Crystal record: Ru2O3 (Immm)

This crystal was derived from Ti2O3 (Immm) by replacing Ti by Ru.

Method
Our DFT code relaxed the cell in r2SCAN, with our DFT code's soft PAW datasets, plane waves to 500 eV, Gaussian smearing of 0.1 eV. A copy was also relaxed with PBEsol (our DFT code).

Computing times, on virtual CPUs of a shared Intel Xeon server
Method | k-points | One run
r2SCAN (our DFT code) | 12×12×12 | 1.7 min on 1 CPU
r2SCAN (VASP) | 12×12×12 | not given
PBEsol (our DFT code) | 12×12×12 | 78 s on 1 CPU
r2SCAN (our DFT code, second run) | 12×12×12 | 51 s on 1 CPU
HSE06 (our DFT code) | 11×11×11 | 57 s on 8 CPUs
PBEsol+DMFT (w2dynamics) | 14×14×14 | not given
One run is the wall time to compute the 5-atom cell from scratch, at fixed geometry with those k-points, plus any analysis of its bands, orbitals and charges, which differs between methods. DMFT's k-points and times are for primitive cells, which can have fewer atoms, and one run covers its bands and all the iterations of its loop.

The plasma energy is the unscreened one, from the bands' slopes on the Fermi surface, which was sampled on a fine grid of its own, and not on the k-mesh. It is not the plasmon's energy, which is shifted by transitions between bands. Among metals that have been measured, Drude fits to optical data mostly come within 10% of such values for simple and noble metals. They are up to about 40% lower for transition metals and their compounds, and lower still for strongly correlated ones. The mean over directions is a root mean square. The product ρλ of resistivity and mean free path follows from the Fermi surface alone, which was sampled on a fine grid of its own, and not on the k-mesh. It assumes one mean free path λ for all electrons, and gives neither ρ nor λ by itself. The smaller it is, the less resistivity a thin film's or wire's surfaces add. As a guide to real films it is rough: among metals that have been measured, fits to resistivity against thickness match it for some, and are larger for most, at times tenfold. The mean over directions is a harmonic one.

Structure
data_Ru2O3
_symmetry_space_group_name_H-M 'Immm'
_symmetry_Int_Tables_number 71
_cell_length_a 3.195
_cell_length_b 4.096
_cell_length_c 8.449
_cell_angle_alpha 90
_cell_angle_beta 90
_cell_angle_gamma 90
loop_
_atom_site_label
_atom_site_fract_x
_atom_site_fract_y
_atom_site_fract_z
O1 0.5 0 0
O2 0 0.5 0.1955
Ru1 0 0 0.1507

Stability
At 0 K, PBEsol finds it unstable, with imaginary vibration at the zone centre (down to 126i cm⁻¹).

Properties
Property | Method and value
Formation energy (eV/atom) | r2SCAN gives −0.720, PBEsol gives −0.585
Volume per atom (Å³) | r2SCAN gives 11.06, PBEsol gives 10.93
Drude plasma energy (mean over directions), in eV | r2SCAN gives 2.82, PBEsol gives 3.17
Resistivity times mean free path, ρλ (mean over directions), in 10⁻¹⁶ Ω m² | r2SCAN gives 15.8, PBEsol gives 12.6

It has no band gap in r2SCAN, and the states at the Fermi level are mainly Ru d. The tight-binding model GFN1-xTB disagrees on the volume per atom, giving 11.96 Å³. Dynamical mean-field theory (PBEsol+DMFT in w2dynamics; U = 4.8 eV and J = 0.62 eV on Ru d; a static U of 8 eV on O p) describes the paramagnet at 600 K. Such results depend on U and J, and some true Mott insulators stay metals. The paramagnet is a Fermi liquid. It has a mass enhancement of 1.5 and no large unscreened d moment.